Computed properties of Ti2WRu (P4/mmm)

Ti2WRu was built from Ta2WRu (P4/mmm; itself made from NbRu by substitution) by replacing Ta by Ti.

Method
We optimised the atoms and lattice with plane-wave PBEsol, keeping the symmetry. For comparison we relaxed it with the machine-learned potential SevenNet-l3i5.

Computing times, on virtual CPUs of a shared Intel Xeon (Granite Rapids) server
Method | k-points | One run
PBEsol | 12×12×6 | 38 s on 1 CPU
r2SCAN | 12×12×6 | 56 s on 1 CPU
SevenNet-l3i5 | n/a | under 1 s on 1 CPU
One run is the wall time to compute the 4-atom cell from scratch, at fixed geometry with those k-points, plus any analysis of its bands, orbitals and charges, which differs between methods.

The plasma energy is the unscreened one, from the bands' slopes on the Fermi surface, which was sampled on a fine grid of its own, and not on the k-mesh. It is not the plasmon's energy, which is shifted by transitions between bands. Among metals that have been measured, Drude fits to optical data mostly come within 10% of such values for simple and noble metals. They are up to about 40% lower for transition metals and their compounds, and lower still for strongly correlated ones. The mean over directions is a root mean square. Spin-orbit coupling can matter with W: in tests on metals with 5d elements, it lowered the plasma energy by 5% typically and 17% at most. The resistivity is only the part that phonons cause in a perfect, ordered crystal, by the Boltzmann equation with harmonic phonons and no thermal expansion. In tests, half of 39 compounds measured 1.2 to 2 times PBEsol's, in part from their defects. A third measured more, carbides often several times as much, and a few somewhat less. Spin-orbit coupling is left out, and can matter with W: in tests with Ta, W, Re, Ir and Pt, leaving it out put the resistivity 4 to 36% low. The mean over directions is the inverse of the mean conductivity, and is near a polycrystal's value.

Properties
Formation energy (eV/atom): PBEsol gives −0.365, SevenNet-l3i5 gives −0.442
Volume per atom (Å³): PBEsol gives 14.79, SevenNet-l3i5 gives 15.17
Resistivity from phonons at 300 K (mean over directions), in μΩ cm: PBEsol gives 9.2
Drude plasma energy (mean over directions), in eV: PBEsol gives 6.87

It has no band gap in PBEsol, and the states at the Fermi level are mainly Ti d and W d.

Stability
At 0 K, PBEsol finds no imaginary vibration in a supercell of 72 atoms.

Structure
The crystal is tetragonal (P4/mmm). Its primitive cell in extended XYZ format, in Å:
4
Lattice="3.0709 0 0 0 3.0709 0 0 0 6.2748" pbc="T T T"
Ru 1.535 1.535 3.137
Ti 0 0 4.658
Ti 0 0 1.617
W 1.535 1.535 0